Computed properties of Ag2NbAsO6 (R32)

This crystal was built from LiNO3 (R-3c) by replacing N by As, then replacing Li by Ag, then replacing 50% of the As by Nb in an ordered pattern.

Method
Structure relaxed by r2SCAN in the program VASP. Relaxed separately: PBEsol (VASP) and the machine-learned potential MACE-MPA-0.

Computing times, on virtual CPUs of a shared server
Method | k-points | One run
r2SCAN (VASP) | 7×7×7 | 4.4 min on 8 CPUs
PBEsol (VASP) | 7×7×7 | 96 s on 4 CPUs
MACE-MPA-0 | n/a | under 1 s on 1 CPU
One run is the wall time to compute the 10-atom cell from scratch, at fixed geometry with those k-points, plus any analysis of its bands, orbitals and charges, which differs between methods.

A machine-learned potential finds that this structure, once disturbed, distorts and gains at least 249 meV per atom. The density of states is a broadened average over interpolated bands, and can be 20% or more from the value at the Fermi level itself.

Structure
The crystal is trigonal (R32). Its primitive cell in POSCAR format:
Ag2NbAsO6
1.0
-2.9401 1.6974 4.8377
0 -3.3949 4.8377
2.9401 1.6974 4.8377
Ag Nb As O
2 1 1 6
Direct
0.9955 0.9955 0.9955
0.5045 0.5045 0.5045
0.25 0.25 0.25
0.75 0.75 0.75
0.5572 0.9428 0.25
0.25 0.5572 0.9428
0.9428 0.25 0.5572
0.4659 0.0341 0.75
0.75 0.4659 0.0341
0.0341 0.75 0.4659

Properties
Property | Method and value
Band gap (eV) | r2SCAN gives 0.31, PBEsol gives 0.00
Formation energy (eV/atom) | r2SCAN gives −1.131, PBEsol gives −0.996, MACE-MPA-0 gives −1.098
Volume per atom (Å³) | r2SCAN gives 14.49, PBEsol gives 13.75, MACE-MPA-0 gives 15.68
Density of states within 0.4 eV of E_F (states/eV per atom) | PBEsol gives 0.13

In r2SCAN the gap is indirect; the valence edge is mainly Ag d and O p.

Stability
At 0 K, MACE-MPA-0 finds it unstable, with imaginary vibration at the zone centre (down to 238i cm⁻¹).